Relaxed structures: CrSi2

In CrSi2, one Cr atom in 9 was replaced by Cu, Au or Bi. All runs used one cell of 27 atoms, in which the atoms and the lattice relaxed.

Cu substituting for Cr in CrSi2 (P6222), 1 in 9, relaxed in r2SCAN:
27
Lattice="0 -7.6471 0 6.5564 -3.8236 -0.0046 -2.1899 3.8236 6.3407" pbc="T T T"
Cr 2.192 -7.645 0.002
Si 0 -6.431 0
Si 4.349 -6.379 0.012
Si 2.212 -5.1 0.009
Cu 0 -3.888 0
Si 0 -1.244 0
Si 5.471 -8.297 2.139
Si 3.286 -7.007 2.125
Cr 1.071 -5.749 2.124
Cr 5.486 -5.709 2.12
Si 3.264 -4.456 2.112
Si 1.084 -3.164 2.127
Si 5.465 -3.175 2.105
Cr 3.277 -1.906 2.127
Si 1.081 -0.634 2.114
Cr 3.296 -5.749 4.212
Si 1.102 -4.456 4.224
Si -1.099 -3.175 4.232
Si 3.283 -3.164 4.209
Cr 1.09 -1.906 4.209
Si -1.105 -0.65 4.197
Si 3.286 -0.634 4.223
Si 1.081 0.64 4.211
Cr -1.119 1.938 4.216
Si 2.155 -5.1 6.327
Cr 2.174 0.002 6.334
Si 0.017 1.268 6.324

Cu substituting for Cr in CrSi2 (P6222), 1 in 9, relaxed in PBEsol:
27
Lattice="0 -7.6509 0 6.5568 -3.8254 -0.0043 -2.1898 3.8254 6.3415" pbc="T T T"
Cr 2.193 -7.649 0.003
Si 0 -6.431 0
Si 4.35 -6.379 0.011
Si 2.212 -5.105 0.008
Cu 0 -3.887 0
Si 0 -1.247 0
Si 5.472 -8.301 2.139
Si 3.286 -7.01 2.124
Cr 1.07 -5.752 2.122
Cr 5.488 -5.712 2.119
Si 3.265 -4.459 2.113
Si 1.083 -3.166 2.127
Si 5.464 -3.177 2.105
Cr 3.278 -1.906 2.129
Si 1.083 -0.633 2.114
Cr 3.297 -5.752 4.215
Si 1.102 -4.459 4.224
Si -1.097 -3.177 4.232
Si 3.284 -3.166 4.21
Cr 1.089 -1.906 4.208
Si -1.105 -0.65 4.198
Si 3.284 -0.633 4.224
Si 1.081 0.641 4.213
Cr -1.121 1.939 4.218
Si 2.155 -5.105 6.329
Cr 2.174 0.002 6.335
Si 0.017 1.272 6.326

Cu substituting for Cr in CrSi2 (P6222), 1 in 9, relaxed in HSE06:
27
Lattice="0 -7.6329 0 6.5392 -3.8165 -0.0136 -2.1929 3.8165 6.316" pbc="T T T"
Cr 2.192 -7.623 0.001
Si 0 -6.445 0
Si 4.345 -6.379 0.007
Si 2.222 -5.095 0.003
Cu 0 -3.984 0
Si 0 -1.254 0
Si 5.448 -8.278 2.133
Si 3.27 -6.981 2.113
Cr 1.067 -5.732 2.114
Cr 5.47 -5.685 2.111
Si 3.251 -4.438 2.101
Si 5.444 -3.158 2.089
Si 1.067 -3.142 2.116
Cr 3.261 -1.899 2.109
Si 1.075 -0.628 2.104
Cr 3.28 -5.732 4.188
Si 1.095 -4.438 4.201
Si -1.097 -3.158 4.213
Si 3.28 -3.142 4.186
Cr 1.085 -1.899 4.193
Si -1.101 -0.645 4.169
Si 3.271 -0.628 4.198
Si 1.076 0.652 4.189
Cr -1.123 1.948 4.191
Si 2.124 -5.095 6.3
Cr 2.155 0.01 6.301
Si 0.002 1.254 6.296

Au substituting for Cr in CrSi2 (P6222), 1 in 9, spin-polarized, relaxed in r2SCAN:
27
Lattice="0 -7.7236 0 6.5729 -3.8618 -0.0454 -2.2353 3.8618 6.4469" pbc="T T T"
Cr 2.2 -7.73 0.003
Si 0 -6.627 0
Si 4.365 -6.451 -0.021
Si 2.279 -5.224 -0.004
Au 0 -4.141 0
Si 0 -1.289 0
Si 3.294 -7.055 2.135
Cr 5.499 -5.734 2.13
Si 3.254 -4.484 2.112
Si 5.461 -3.16 2.071
Cr 3.298 -1.877 2.097
Si 1.079 -0.626 2.147
Si 5.449 -8.346 2.239
Cr 1.075 -5.793 2.162
Si 1.073 -3.142 2.218
Cr 3.263 -5.793 4.239
Si 3.265 -3.142 4.184
Si -1.111 -0.622 4.163
Si 1.084 -4.484 4.29
Si -1.123 -3.16 4.33
Cr 1.04 -1.877 4.304
Si 3.258 -0.626 4.254
Si 1.044 0.669 4.266
Cr -1.161 1.99 4.271
Si 2.058 -5.224 6.405
Cr 2.137 -0.006 6.399
Si -0.027 1.273 6.422

Au substituting for Cr in CrSi2 (P6222), 1 in 9, spin-polarized, relaxed in PBEsol:
27
Lattice="0 -7.7264 0 6.5723 -3.8632 -0.0393 -2.2292 3.8632 6.4339" pbc="T T T"
Cr 2.204 -7.732 0.003
Si 0 -6.627 0
Si 4.365 -6.449 -0.016
Si 2.28 -5.226 -0.005
Au 0 -4.139 0
Si 0 -1.298 0
Si 3.294 -7.056 2.134
Cr 5.503 -5.737 2.127
Si 3.255 -4.488 2.113
Si 5.458 -3.162 2.078
Cr 3.292 -1.88 2.112
Si 1.08 -0.621 2.14
Si 5.447 -8.353 2.233
Cr 1.075 -5.794 2.16
Si 1.076 -3.145 2.205
Cr 3.268 -5.794 4.235
Si 3.267 -3.145 4.19
Si -1.104 -0.627 4.161
Si 1.088 -4.488 4.281
Si -1.115 -3.162 4.317
Cr 1.051 -1.88 4.282
Si 3.263 -0.621 4.254
Si 1.049 0.67 4.26
Cr -1.16 1.989 4.267
Si 2.063 -5.226 6.4
Cr 2.139 -0.005 6.391
Si -0.022 1.277 6.411

Bi substituting for Cr in CrSi2 (P6222), 1 in 9, relaxed in r2SCAN:
27
Lattice="0 -7.8369 0 6.7821 -3.9185 0.0297 -2.2321 3.9185 6.4047" pbc="T T T"
Si 4.454 -9.184 0.042
Cr 2.256 -7.841 0.025
Si 0 -6.569 0
Bi 0 -3.755 0
Si 0 -1.063 0
Si 2.43 -2.552 0.053
Cr 5.66 -5.863 2.121
Si 3.444 -4.652 2.12
Si 1.119 -0.651 2.147
Si 3.401 -7.215 2.163
Cr 1.118 -5.925 2.168
Si 5.662 -3.248 2.154
Cr 3.432 -1.948 2.228
Si 5.586 -8.572 2.316
Si 1.322 -3.27 2.29
Si 3.228 -3.27 4.144
Si -1.036 -0.735 4.119
Cr 1.119 -1.948 4.207
Cr 3.432 -5.925 4.266
Si 1.106 -4.652 4.315
Si -1.112 -3.248 4.28
Si 3.431 -0.651 4.287
Si 1.149 0.622 4.272
Cr -1.11 1.974 4.313
Si 2.12 -2.552 6.381
Si 0.096 -1.347 6.393
Cr 2.294 -0.004 6.409

Bi substituting for Cr in CrSi2 (P6222), 1 in 9, relaxed in PBEsol:
27
Lattice="0 -7.8285 0 6.7668 -3.9142 0.0206 -2.2356 3.9142 6.4167" pbc="T T T"
Si 4.416 -9.183 0.035
Cr 2.248 -7.831 0.019
Si 0 -6.631 0
Bi 0 -3.862 0
Si 0 -1.139 0
Si 2.391 -2.554 0.052
Cr 5.653 -5.857 2.12
Si 3.428 -4.629 2.126
Si 5.635 -3.224 2.143
Si 1.116 -0.638 2.146
Si 3.389 -7.193 2.156
Cr 1.113 -5.91 2.161
Cr 3.417 -1.929 2.223
Si 5.562 -8.538 2.329
Si 1.288 -3.238 2.283
Si -1.031 -0.709 4.108
Si 3.243 -3.238 4.154
Cr 1.114 -1.929 4.214
Cr 3.418 -5.91 4.277
Si 1.103 -4.629 4.311
Si -1.103 -3.224 4.294
Si 3.416 -0.638 4.292
Si 1.142 0.635 4.282
Cr -1.122 1.971 4.317
Si 2.141 -2.554 6.385
Si 0.116 -1.355 6.403
Cr 2.283 -0.002 6.419
